Relaxed structures: Sc2Ge2O7

The amount of Pb in Sc2Ge2O7 was varied, by putting it in place of one Sc atom in cells of 44 and 22 atoms. In each cell the atoms and the lattice relaxed.

Sc2Ge2O7 (C2/m), relaxed in HSE03:
{"group": "C2/m", "cell": {"a": 6.547, "b": 8.722, "c": 4.925, "beta": 102.75}, "sites": [["Ge", "4i", 0.2368, 0, 0.4022], ["O", "2c", 0, 0, 0.5], ["O", "4i", 0.0867, 0.5, 0.2716], ["O", "8j", 0.2372, 0.1662, 0.2028], ["Sc", "4g", 0, 0.3101, 0]]}

Pb substituting for Sc in Sc2Ge2O7 (C2/m), 12.5% Pb, spin-polarized, relaxed in r2SCAN:
{"group": "C2", "cell": {"a": 12.99, "b": 8.718, "c": 10.617, "beta": 112.46}, "sites": [["Ge", "4c", 0.0145, 0.745, 0.2208], ["Ge", "4c", 0.0165, 0.252, 0.7191], ["Ge", "4c", 0.236, 0.2449, 0.0359], ["Ge", "4c", 0.2412, 0.7576, 0.5313], ["O", "4c", 0.0122, 0.2448, 0.881], ["O", "4c", 0.0351, 0.754, 0.3947], ["O", "4c", 0.061, 0.91, 0.1648], ["O", "4c", 0.0641, 0.5807, 0.1678], ["O", "4c", 0.0659, 0.0852, 0.6697], ["O", "4c", 0.0886, 0.4172, 0.7026], ["O", "4c", 0.1145, 0.3004, 0.4012], ["O", "4c", 0.1296, 0.747, 0.8441], ["O", "4c", 0.1767, 0.0772, 0.0699], ["O", "4c", 0.1783, 0.4109, 0.0764], ["O", "4c", 0.1837, 0.9167, 0.5835], ["O", "4c", 0.213, 0.5889, 0.6003], ["O", "4c", 0.2262, 0.7459, 0.3587], ["O", "4c", 0.2401, 0.2417, 0.8735], ["Pb", "2b", 0, 0.5395, 0.5], ["Sc", "2a", 0, 0.0567, 0], ["Sc", "2a", 0, 0.4354, 0], ["Sc", "2b", 0, 0.9402, 0.5], ["Sc", "4c", 0.239, 0.9376, 0.2407], ["Sc", "4c", 0.2479, 0.5566, 0.2471]]}

Pb substituting for Sc in Sc2Ge2O7 (C2/m), 12.5% Pb, spin-polarized, relaxed in PBEsol:
{"group": "C2", "cell": {"a": 12.909, "b": 8.741, "c": 10.652, "beta": 113.28}, "sites": [["Ge", "4c", 0.0129, 0.2506, 0.718], ["Ge", "4c", 0.0199, 0.7452, 0.2239], ["Ge", "4c", 0.2325, 0.7573, 0.5256], ["Ge", "4c", 0.2383, 0.2454, 0.0383], ["O", "4c", 0.0109, 0.2448, 0.8813], ["O", "4c", 0.0438, 0.7549, 0.4011], ["O", "4c", 0.0609, 0.9121, 0.1635], ["O", "4c", 0.0643, 0.5788, 0.1667], ["O", "4c", 0.0652, 0.0839, 0.6707], ["O", "4c", 0.0871, 0.4153, 0.7027], ["O", "4c", 0.119, 0.2981, 0.4071], ["O", "4c", 0.1271, 0.7465, 0.8327], ["O", "4c", 0.1774, 0.0769, 0.0699], ["O", "4c", 0.179, 0.4122, 0.0761], ["O", "4c", 0.183, 0.9204, 0.585], ["O", "4c", 0.2105, 0.587, 0.6001], ["O", "4c", 0.2227, 0.7462, 0.353], ["O", "4c", 0.2426, 0.2428, 0.8758], ["Pb", "2b", 0, 0.537, 0.5], ["Sc", "2a", 0, 0.0581, 0], ["Sc", "2a", 0, 0.4343, 0], ["Sc", "2b", 0, 0.9433, 0.5], ["Sc", "4c", 0.2401, 0.938, 0.2396], ["Sc", "4c", 0.2486, 0.5572, 0.2451]]}

Pb substituting for Sc in Sc2Ge2O7 (C2/m), 12.5% Pb, spin-polarized, relaxed in r2SCAN+rVV10:
{"group": "C2", "cell": {"a": 12.934, "b": 8.677, "c": 10.609, "beta": 112.46}, "sites": [["Ge", "4c", 0.0146, 0.7446, 0.2221], ["Ge", "4c", 0.0158, 0.2524, 0.7192], ["Ge", "4c", 0.2364, 0.2449, 0.0359], ["Ge", "4c", 0.2404, 0.7577, 0.5298], ["O", "4c", 0.0109, 0.2446, 0.8805], ["O", "4c", 0.0367, 0.753, 0.3964], ["O", "4c", 0.0604, 0.9103, 0.1653], ["O", "4c", 0.0636, 0.5796, 0.1685], ["O", "4c", 0.0659, 0.0848, 0.6705], ["O", "4c", 0.0887, 0.4185, 0.7043], ["O", "4c", 0.1145, 0.3014, 0.4033], ["O", "4c", 0.1302, 0.748, 0.84], ["O", "4c", 0.1766, 0.076, 0.0683], ["O", "4c", 0.178, 0.4117, 0.0749], ["O", "4c", 0.1836, 0.9178, 0.5828], ["O", "4c", 0.2135, 0.5885, 0.6003], ["O", "4c", 0.226, 0.7458, 0.3576], ["O", "4c", 0.2417, 0.2417, 0.8744], ["Pb", "2b", 0, 0.5375, 0.5], ["Sc", "2a", 0, 0.056, 0], ["Sc", "2a", 0, 0.4357, 0], ["Sc", "2b", 0, 0.9408, 0.5], ["Sc", "4c", 0.2387, 0.938, 0.2402], ["Sc", "4c", 0.248, 0.5557, 0.2466]]}

Pb substituting for Sc in Sc2Ge2O7 (C2/m), 12.5% Pb, spin-polarized, relaxed in HSE03:
{"group": "C2", "cell": {"a": 13.01, "b": 8.745, "c": 10.601, "beta": 112.65}, "sites": [["Ge", "4c", 0.0155, 0.7456, 0.2198], ["Ge", "4c", 0.0171, 0.2515, 0.7188], ["Ge", "4c", 0.2354, 0.2451, 0.0358], ["Ge", "4c", 0.2408, 0.7572, 0.5323], ["O", "4c", 0.014, 0.2453, 0.8817], ["O", "4c", 0.0338, 0.7544, 0.3933], ["O", "4c", 0.062, 0.9101, 0.1643], ["O", "4c", 0.0649, 0.5818, 0.167], ["O", "4c", 0.0658, 0.0854, 0.6687], ["O", "4c", 0.0874, 0.416, 0.6989], ["O", "4c", 0.1151, 0.2974, 0.3989], ["O", "4c", 0.1284, 0.7459, 0.8493], ["O", "4c", 0.177, 0.0787, 0.0721], ["O", "4c", 0.179, 0.4102, 0.0781], ["O", "4c", 0.1835, 0.9159, 0.5842], ["O", "4c", 0.2111, 0.5891, 0.5996], ["O", "4c", 0.2256, 0.7463, 0.3592], ["O", "4c", 0.2377, 0.2419, 0.8721], ["Pb", "2b", 0, 0.5423, 0.5], ["Sc", "2a", 0, 0.0579, 0], ["Sc", "2a", 0, 0.4351, 0], ["Sc", "2b", 0, 0.9394, 0.5], ["Sc", "4c", 0.2399, 0.9371, 0.2416], ["Sc", "4c", 0.248, 0.5577, 0.2474]]}

Pb substituting for Sc in Sc2Ge2O7 (C2/m), 12.5% Pb, spin-polarized, relaxed in HSE06:
{"group": "C2", "cell": {"a": 13.003, "b": 8.738, "c": 10.596, "beta": 112.6}, "sites": [["Ge", "4c", 0.0154, 0.7456, 0.2198], ["Ge", "4c", 0.0173, 0.2516, 0.7189], ["Ge", "4c", 0.2353, 0.2451, 0.0356], ["Ge", "4c", 0.2411, 0.7571, 0.5324], ["O", "4c", 0.014, 0.2454, 0.8818], ["O", "4c", 0.0333, 0.7543, 0.3931], ["O", "4c", 0.062, 0.9102, 0.1645], ["O", "4c", 0.065, 0.5817, 0.1672], ["O", "4c", 0.066, 0.0855, 0.6688], ["O", "4c", 0.0873, 0.4164, 0.6988], ["O", "4c", 0.115, 0.2972, 0.3988], ["O", "4c", 0.1284, 0.7459, 0.8499], ["O", "4c", 0.177, 0.0786, 0.0719], ["O", "4c", 0.1789, 0.4103, 0.0779], ["O", "4c", 0.1835, 0.9158, 0.584], ["O", "4c", 0.2108, 0.589, 0.5994], ["O", "4c", 0.2255, 0.7463, 0.3593], ["O", "4c", 0.2374, 0.242, 0.8717], ["Pb", "2b", 0, 0.5425, 0.5], ["Sc", "2a", 0, 0.0578, 0], ["Sc", "2a", 0, 0.4352, 0], ["Sc", "2b", 0, 0.9395, 0.5], ["Sc", "4c", 0.2398, 0.9371, 0.2415], ["Sc", "4c", 0.248, 0.5575, 0.2475]]}

Pb substituting for Sc in Sc2Ge2O7 (C2/m), 25% Pb, spin-polarized, relaxed in r2SCAN:
22
Lattice="6.7673 0 0.0347 -2.3235 -4.3613 -4.8159 -2.3235 4.3613 -4.8159" pbc="T T T"
O -0.888 -0.001 -8.333
Ge -3.583 0.01 -7.626
O 1.579 0.345 -6.976
Ge -0.114 -0.025 -6.771
O -2.694 -0.1 -6.111
O -0.592 1.453 -5.944
O 3.269 2.902 -5.856
O -0.302 -1.452 -5.781
O 3.043 -2.97 -5.747
Sc 1.06 -2.728 -4.799
Sc -2.324 -1.713 -4.816
Sc -2.324 1.609 -4.816
Pb 1.06 2.508 -4.799
O -0.923 -2.97 -3.85
O 2.422 -1.452 -3.816
O 2.712 1.453 -3.653
O -1.149 2.902 -3.741
O 4.814 -0.1 -3.487
Ge 2.234 -0.025 -2.827
O 0.541 0.345 -2.621
Ge 5.703 0.01 -1.971
O 3.008 -0.001 -1.264

Pb substituting for Sc in Sc2Ge2O7 (C2/m), 25% Pb, spin-polarized, relaxed in PBEsol (doubtful):
22
Lattice="6.7291 0 0.0433 -2.3165 -4.3596 -4.8264 -2.3165 4.3596 -4.8264" pbc="T T T"
O -0.911 0.003 -8.345
Ge -3.561 0.006 -7.64
O 1.569 0.36 -6.945
Ge -0.137 -0.026 -6.771
O -2.659 -0.105 -6.119
O -0.596 1.477 -5.96
O 3.244 2.883 -5.865
O -0.313 -1.462 -5.775
O 3.019 -2.968 -5.742
Sc 1.048 -2.726 -4.805
Sc -2.317 -1.719 -4.826
Sc -2.317 1.604 -4.826
Pb 1.048 2.504 -4.805
O -0.923 -2.968 -3.868
O 2.409 -1.462 -3.835
O -1.148 2.883 -3.744
O 2.693 1.477 -3.65
O 4.755 -0.105 -3.49
Ge 2.234 -0.026 -2.838
O 0.527 0.36 -2.664
Ge 5.657 0.006 -1.969
O 3.007 0.003 -1.264

Pb substituting for Sc in Sc2Ge2O7 (C2/m), 25% Pb, spin-polarized, relaxed in r2SCAN+rVV10:
22
Lattice="6.7544 0 0.0494 -2.3296 -4.3327 -4.8112 -2.3296 4.3327 -4.8112" pbc="T T T"
O -0.901 -0.01 -8.329
Ge -3.589 0.008 -7.611
O 1.562 0.349 -6.946
Ge -0.134 -0.023 -6.766
O -2.699 -0.101 -6.1
O -0.613 1.466 -5.959
O -0.319 -1.444 -5.771
O 3.243 2.874 -5.843
O 3.019 -2.946 -5.735
Sc 1.048 -2.705 -4.787
Sc -2.33 -1.711 -4.811
Sc -2.33 1.601 -4.811
Pb 1.048 2.469 -4.787
O -0.923 -2.946 -3.838
O 2.415 -1.444 -3.802
O -1.148 2.874 -3.73
O 2.708 1.466 -3.614
O 4.794 -0.101 -3.473
Ge 2.229 -0.023 -2.807
O 0.534 0.349 -2.627
Ge 5.684 0.008 -1.963
O 2.997 -0.01 -1.245
